Co8Li3ZnGe4 (I4/mmm)

Co8Li3ZnGe4 was derived from Co2ZnGe (P4/mmm) by replacing 75% of the Zn by Li in an ordered pattern.

How was it computed?
Our DFT code relaxed the cell in r2SCAN, with our DFT code's soft PAW datasets, plane waves to 500 eV, Gaussian smearing of 0.1 eV. That geometry also served for the hybrid HSE06 (our DFT code). A copy was also relaxed with PBEsol (our DFT code).

Computing times, on virtual CPUs of a shared AMD EPYC server
Method | k-points | One run
r2SCAN (our DFT code) | 6×6×6 | 70 s on 1 CPU
r2SCAN (VASP) | 6×6×6 | not given
PBEsol (our DFT code) | 6×6×6 | 38 s on 1 CPU
r2SCAN (our DFT code, second run) | 6×6×6 | 2.2 min on 2 CPUs
HSE06 (our DFT code) | 6×6×6 | 65 s on 8 CPUs
HSEsol (our DFT code) | 6×6×6 | 67 s on 8 CPUs
PBEsol+DMFT (w2dynamics) | 6×6×6 | not given
One run is the wall time to compute the 16-atom cell from scratch, at fixed geometry with those k-points, plus any analysis of its bands, orbitals and charges, which differs between methods. DMFT's k-points and times are for primitive cells, which can have fewer atoms, and one run covers its bands and all the iterations of its loop.

The properties listed below are for a state with no moment on Co. HSE06 tends to make a metal's bands too wide and its moments too large, so a GGA is often nearer to measurement. The density of states is a broadened average over interpolated bands, and can be 20% or more from the value at the Fermi level itself.

What does the calculation predict?
Formation energy (eV/atom): r2SCAN gives 0.091, PBEsol gives −0.095
Volume per atom (Å³): r2SCAN gives 11.18, PBEsol gives 11.08
Bulk modulus (GPa): PBEsol gives 139
Density of states within 0.4 eV of E_F (states/eV per atom): r2SCAN gives 0.47, HSE06 gives 0.23, PBEsol gives 0.66
Shear modulus (GPa): PBEsol gives 86
Debye temperature from elasticity (K): PBEsol gives 486

It has no band gap in r2SCAN, and the states at the Fermi level are mainly Co d. It has none in HSE06 or HSEsol either. Dynamical mean-field theory (PBEsol+DMFT in w2dynamics; U = 7.3 eV and J = 0.88 eV on Co d) describes the paramagnet at 600 K. Such results depend on U and J. The paramagnet is a Fermi liquid. It has a mass enhancement of 1.5 and no large unscreened d moment.

What is known of its stability?
At 0 K, PBEsol finds no imaginary vibration at the zone centre. In r2SCAN it is unstable against its elements.

Where are the atoms?
data_Co8Li3ZnGe4
_symmetry_space_group_name_H-M 'I4/mmm'
_symmetry_Int_Tables_number 139
_cell_length_a 5.684
_cell_length_b 5.684
_cell_length_c 11.077
_cell_angle_alpha 90
_cell_angle_beta 90
_cell_angle_gamma 90
loop_
_atom_site_label
_atom_site_fract_x
_atom_site_fract_y
_atom_site_fract_z
Co1 0.2449 0.2449 0.1311
Li1 0 0 0.5
Li2 0 0.5 0
Zn1 0 0 0
Ge1 0 0 0.26
Ge2 0 0.5 0.25